Relaxed structures: BiSbSeTe2

One point defect at a time was put into a sheet of BiSbSeTe2: Sb vacancy (next to 2 Se and 4 Te); Sb vacancy (next to 1 Se and 5 Te); Bi vacancy (next to 4 Se and 2 Te). The perfect cell has 20 atoms. Its lattice was held, and the atoms relaxed.

A sheet of BiSbSeTe2, relaxed in PBE (VASP):
20
Lattice="-4.2836 7.4215 0 -4.2836 -7.4215 0 0 0 20.4543" pbc="T T F"
Te -6.425 1.338 6.433
Te -2.142 1.338 6.433
Se -4.284 -2.52 6.774
Se -4.284 4.901 6.774
Sb -4.284 -4.897 8.166
Sb -4.284 2.525 8.166
Bi -6.425 -1.198 8.276
Bi -2.142 -1.198 8.276
Te -6.425 -3.709 10.213
Te -2.142 -3.709 10.213
Se -4.284 -0.018 10.165
Se -4.284 7.403 10.165
Bi -6.425 1.151 12.116
Bi -2.142 1.151 12.116
Sb -4.284 -2.46 12.176
Sb -4.284 4.962 12.176
Te -4.284 -4.925 13.853
Te -4.284 2.496 13.853
Te -6.425 -1.315 13.959
Te -2.142 -1.315 13.959

A neutral Sb vacancy (next to 2 Se and 4 Te) in a sheet of BiSbSeTe2, 20-atom cell, spin-polarized, relaxed in PBE (VASP):
19
Lattice="-4.2836 7.4215 0 -4.2836 -7.4215 0 0 0 20.4543" pbc="T T F"
Se -4.284 -1.281 6.421
Te -7.196 1.404 6.628
Te -1.371 1.404 6.628
Se -4.284 4.91 6.818
Bi -6.369 -1.066 8.228
Bi -2.198 -1.066 8.228
Sb -4.284 2.745 8.341
Te -6.492 3.539 10.033
Te -2.075 3.539 10.033
Se -4.284 -0.143 10.27
Se -4.284 7.137 10.409
Sb -4.284 4.797 11.94
Bi -6.422 1.057 12.142
Bi -2.145 1.057 12.142
Sb -4.284 -2.53 12.275
Te -4.284 -5.045 13.899
Te -6.482 -1.513 13.869
Te -2.085 -1.513 13.869
Te -4.284 2.325 13.888

A neutral Sb vacancy (next to 1 Se and 5 Te) in a sheet of BiSbSeTe2, 20-atom cell, relaxed in PBE (VASP):
19
Lattice="-4.2836 7.4215 0 -4.2836 -7.4215 0 0 0 20.4543" pbc="T T F"
Te -6.37 1.539 6.499
Te -2.197 1.539 6.499
Se -4.284 -2.409 6.727
Se -4.284 5.069 6.776
Sb -4.284 -4.77 8.014
Bi -6.468 -1.094 8.26
Bi -2.1 -1.094 8.26
Sb -4.284 2.647 8.429
Se -4.284 0.266 9.957
Se -4.284 -7.396 10.126
Te -6.369 -3.551 10.355
Te -2.198 -3.551 10.355
Sb -4.284 4.905 11.929
Bi -6.392 1.04 12.186
Bi -2.175 1.04 12.186
Te -5.668 -1.449 13.749
Te -2.899 -1.449 13.749
Te -4.284 2.571 13.809
Te -4.284 -6.241 14.228

A neutral Bi vacancy (next to 4 Se and 2 Te) in a sheet of BiSbSeTe2, 20-atom cell, spin-polarized, relaxed in PBE (VASP):
19
Lattice="-4.2836 7.4215 0 -4.2836 -7.4215 0 0 0 20.4543" pbc="T T F"
Te -6.425 1.435 6.414
Se -4.398 -2.442 6.635
Se -4.169 4.979 6.635
Te -2.142 1.013 7.126
Sb -4.296 -4.62 7.995
Sb -4.271 2.802 7.995
Bi -6.425 -1.228 8.162
Te -6.425 -3.697 10.194
Te -2.142 -3.583 10.21
Se -4.304 -0.231 10.385
Se -4.263 7.191 10.385
Bi -6.425 1.14 11.979
Sb -4.316 -2.438 12.138
Bi -2.142 1.096 12.096
Sb -4.251 4.983 12.138
Te -4.293 -4.984 13.842
Te -4.274 2.438 13.842
Te -2.142 -1.375 13.9
Te -6.425 -1.289 13.923
